Pr2CuN3 (Immm)

This crystal was modelled from La2CoN3 (Immm) by replacing Co by Cu, then replacing La by Pr.

We optimised the atoms and lattice with plane-wave PBEsol in VASP, keeping the symmetry. We then ran the hybrid HSE06 (our DFT code) and PBEsol+U (our DFT code; an effective U of 6 eV on Pr f (orthogonalised atomic orbitals)) on the result.

Computing times, on virtual CPUs of a shared AMD EPYC server
Method | k-points | One run
PBEsol (VASP) | 10×10×10 | not given
PBEsol+U (our DFT code) | 10×10×10 | 3.2 min on 1 CPU
r2SCAN (our DFT code) | 10×10×10 | 1.9 min on 4 CPUs
HSE06 (our DFT code) | 8×8×8 | 23 min on 16 CPUs
One run is the wall time to compute the 6-atom cell from scratch, at fixed geometry with those k-points, plus any analysis of its bands, orbitals and charges, which differs between methods.

PBEsol: Without U the 4f levels lie too near the Fermi level. HSE06: An open 4f shell can settle in one of several states, which need not be the lowest. PBEsol+U: An open 4f shell can settle in one of several states, which need not be the lowest. HSE06 tends to make a metal's bands too wide and its moments too large, so a GGA is often nearer to measurement. The density of states is a broadened average over interpolated bands, and can be 20% or more from the value at the Fermi level itself. The spins were started parallel, and another order may lie lower.

{"space_group": "Immm (No. 71)", "abc_angstrom": [3.344, 3.802, 12.206], "angles": [90, 90, 90], "sites": [["N", "2d", 0, 0.5, 0], ["N", "4i", 0, 0, 0.1675], ["Cu", "2a", 0, 0, 0], ["Pr", "4i", 0, 0, 0.3543]]}

At 0 K, the machine-learned potential SevenNet-0 finds no imaginary vibration in a supercell of 48 atoms.

Property | Method and value
Formation energy (eV/atom) | PBEsol gives −1.060
Spin moment per atom (μB) | PBEsol gives 0.50, HSE06 gives 0.62, PBEsol+U gives 0.59
Volume per atom (Å³) | PBEsol gives 12.93
Density of states at E_F (states/eV per atom) | PBEsol gives 2.20, HSE06 gives 0.22, PBEsol+U gives 0.42

It has no band gap in PBEsol, and the states at the Fermi level are mainly Pr f. It has none in HSE06 either. The machine-learned potential SevenNet-0 disagrees on the volume per atom, giving 14.60 Å³. PBEsol in our DFT code has no result, as its electronic state failed the program's own checks.